Nb2PbS (Imm2)

This crystal was modelled from Nb2GeS (Imm2; itself made from NbP by substitution) by replacing Ge by Pb.

How was it computed?
Structure relaxed by PBEsol in the program VASP. Relaxed separately: the machine-learned potential SevenNet-0.

Computing times, on virtual CPUs of a shared server
Method | k-points | One run
PBEsol (VASP) | 12×12×12 | 4.7 min on 1 CPU
revTPSS (VASP) | 12×12×12 | 4.6 min on 6 CPUs
SevenNet-0 | n/a | under 1 s on 1 CPU
One run is the wall time to compute the 4-atom cell from scratch, at fixed geometry with those k-points, plus any analysis of its bands, orbitals and charges, which differs between methods.

The cell's proportions changed by 46% as it relaxed. The density of states is a broadened average over interpolated bands, and can be 20% or more from the value at the Fermi level itself. The formation energy's elemental references include the S8 molecule. The Fermi velocity is from interpolated bands, which at times puts it 10 to 20% too low.

Where are the atoms?
The crystal is orthorhombic, Imm2 (No. 44), with a = 3.100 Å, b = 3.308 Å, c = 14.779 Å. Its sites are S 2a (0, 0, 0.0874); Pb 2b (1/2, 0, 0.3478); Nb 2a (0, 0, 0.5234), 2b (0, 1/2, 0.2068).

What does the calculation predict?
Property | Method and value
Formation energy (eV/atom) | PBEsol gives −0.301, SevenNet-0 gives −0.301
Volume per atom (Å³) | PBEsol gives 18.95, SevenNet-0 gives 19.36
Bulk modulus (GPa) | SevenNet-0 gives 138
Density of states at E_F (states/eV per atom) | PBEsol gives 0.72
Mean Fermi velocity (10⁵ m/s) | PBEsol gives 2.7

It has no band gap in PBEsol, and the states at the Fermi level are mainly Nb d.

What is known of its stability?
At 0 K, SevenNet-0 finds it unstable, with imaginary vibration in a supercell of 64 atoms (down to 34i cm⁻¹).